In4AlN5 (I-4m2)

This crystal was built from In4AlP5 (I-4m2; itself made from InP by substitution) by replacing P by N.

r2SCAN: meta-GGA DFT (our DFT code), gave the structure
G0W0@r2SCAN: many-body GW (VASP), at the r2SCAN geometry

Computing times, on virtual CPUs of a shared AMD EPYC server
Method | k-points | One run
r2SCAN (our DFT code) | 7×7×7 | 68 s on 1 CPU
r2SCAN+D3(BJ)-ATM (our DFT code) | 7×7×7 | 35 s on 1 CPU
TASK (VASP) | 7×7×7 | not given
HSE06 (our DFT code) | 4×4×4 | 72 s on 1 CPU
LC-ωPBE (our DFT code) | 4×4×4 | 2 min on 1 CPU
G0W0@r2SCAN (VASP) | 3×3×3 | not given
evGW@r2SCAN (VASP) | 3×3×3 | not given
One run is the wall time to compute the 10-atom cell from scratch, at fixed geometry with those k-points, plus any analysis of its bands, orbitals and charges, which differs between methods.

The G0W0@r2SCAN gap is rough, as its basis and k-mesh aren't fully converged. For the thermal conductivity, force constants were fitted to randomly displaced supercells, with k-meshes of their own, for the phonons' Boltzmann equation with three-phonon, four-phonon and isotope scattering. The crystal is perfect, ordered and at its 0 K volume, and conduction and scattering by electrons are left out. With r2SCAN or PBEsol, half of about 90 measured crystals came within a fifth and nine in ten within a factor of 2, not counting the softest and most anharmonic, for which no value is given. Where a gap was too narrow for Born charges, long-range dipole forces are left out, which in tests changed a value by up to about 10%. A random alloy can conduct several times less than an ordered one, and tens of times less if its masses differ widely. A learned potential lacks long-range dipole forces, and is typically 10 to 25% from DFT.

{"space_group": "I-4m2 (No. 119)", "abc_angstrom": [3.435, 3.435, 24.447], "angles": [90, 90, 90], "sites": [["Al", "2a", 0, 0, 0], ["N", "4f", 0.5, 0, 0.0376], ["N", "4f", 0, 0.5, 0.1441], ["N", "2d", 0.5, 0, 0.25], ["In", "4e", 0, 0, 0.197], ["In", "4e", 0, 0, 0.4089]]}

Method | Band gap (eV) | Formation energy (eV/atom) | Volume per atom (Å³) | Mean lattice thermal conductivity at 300 K (W/(m K))
r2SCAN | 0.40 | −0.346 | 14.42 | 59.9
G0W0@r2SCAN | 0.62 | n/a | n/a | n/a

In r2SCAN the gap is direct; the valence edge is mainly N p; the conduction edge is mainly In s and N s. evGW@r2SCAN tends to overestimate gaps. The self-consistent evGW@r2SCAN in the program VASP gives a band gap of 0.71 eV. LC-ωPBE typically makes a semiconductor's gap 4.5 eV too wide. The hybrid LC-ωPBE in our DFT code disagrees on the band gap, giving 6.07 eV. The hybrid HSE06 in our DFT code disagrees on the band gap, giving 1.05 eV.

At 0 K, r2SCAN finds no imaginary vibration at the zone centre.